Relaxed structures: Ge2BiSb3S8

In Ge2BiSb3S8, every Sb atom was replaced by Ga or In. Each began in the structure of Ge2BiSb3S8, and the atoms and the lattice relaxed within its symmetry.

Ge2BiGa3S8 (C222), held on the lattice of Ge2BiSb3S8, relaxed in PBE (VASP):
{"group": "C222", "cell": {"a": 7.815, "b": 10.914, "c": 7.82}, "sites": [["Bi", "2d", 0, 0, 0.5], ["Ga", "2b", 0, 0.5, 0], ["Ga", "4k", 0.25, 0.25, 0.2206], ["Ge", "4k", 0.25, 0.25, 0.7203], ["S", "4g", 0, 0.2845, 0], ["S", "4h", 0, 0.2531, 0.5], ["S", "8l", 0.2473, 0.4654, 0.2344]]}
